Computed properties of AgGa3 (P4/mmm)

This crystal was derived from AgIn3 (P4/mmm) by replacing In by Ga.

Our DFT code relaxed the cell in PBEsol, with our DFT code's soft PAW datasets, plane waves to 420 eV, Gaussian smearing of 0.1 eV. A copy was also relaxed with the hybrid HSE06 (our DFT code).

Computing times, on virtual CPUs of a shared AMD EPYC server
Method | k-points | One run
PBEsol (our DFT code) | 13×13×5 | 18 s on 1 CPU
r2SCAN (our DFT code) | 13×13×5 | 12 s on 1 CPU
HSE06 (our DFT code) | 11×11×4 | 27 s on 4 CPUs
HSEsol+SOC (our DFT code) | 11×11×4 | 65 s on 12 CPUs
One run is the wall time to compute the 4-atom cell from scratch, at fixed geometry with those k-points, plus any analysis of its bands, orbitals and charges, which differs between methods.

A machine-learned potential finds that this structure, once disturbed, distorts and gains at least 13 meV per atom. The plasma energy is the unscreened one, from the bands' slopes on the Fermi surface, which was sampled on a fine grid of its own, and not on the k-mesh. It is not the plasmon's energy, which is shifted by transitions between bands. Among metals that have been measured, Drude fits to optical data mostly come within 10% of such values for simple and noble metals. They are up to about 40% lower for transition metals and their compounds, and lower still for strongly correlated ones. The mean over directions is a root mean square. The product ρλ of resistivity and mean free path follows from the Fermi surface alone, which was sampled on a fine grid of its own, and not on the k-mesh. It assumes one mean free path λ for all electrons, and gives neither ρ nor λ by itself. The smaller it is, the less resistivity a thin film's or wire's surfaces add. As a guide to real films it is rough: among metals that have been measured, fits to resistivity against thickness match it for some, and are larger for most, at times tenfold. The mean over directions is a harmonic one, and can be far from the value in any one direction: here the values in the basal plane and along c differ by a factor of up to 1.7. HSE06 tends to make a metal's bands too wide and its moments too large, so a GGA is often nearer to measurement.

Formation energy (eV/atom): PBEsol gives 0.009, HSE06 gives 0.037
Volume per atom (Å³): PBEsol gives 17.11, HSE06 gives 17.80
Drude plasma energy (mean over directions), in eV: PBEsol gives 9.41
Resistivity times mean free path, ρλ (mean over directions), in 10⁻¹⁶ Ω m²: PBEsol gives 7.62

It has no band gap in PBEsol, and the states at the Fermi level are mainly Ga p and Ga s. It has none in HSE06 or HSEsol+SOC either.

At 0 K, PBEsol finds a vibration that is very soft or unstable, though SG4 in the program VASP finds no imaginary vibration at the zone centre.

Tetragonal, P4/mmm (No. 123), with a = 2.919 Å, c = 8.028 Å
Ag 1a (0, 0, 0)
Ga 1b (0, 0, 1/2), 2h (1/2, 1/2, 0.242)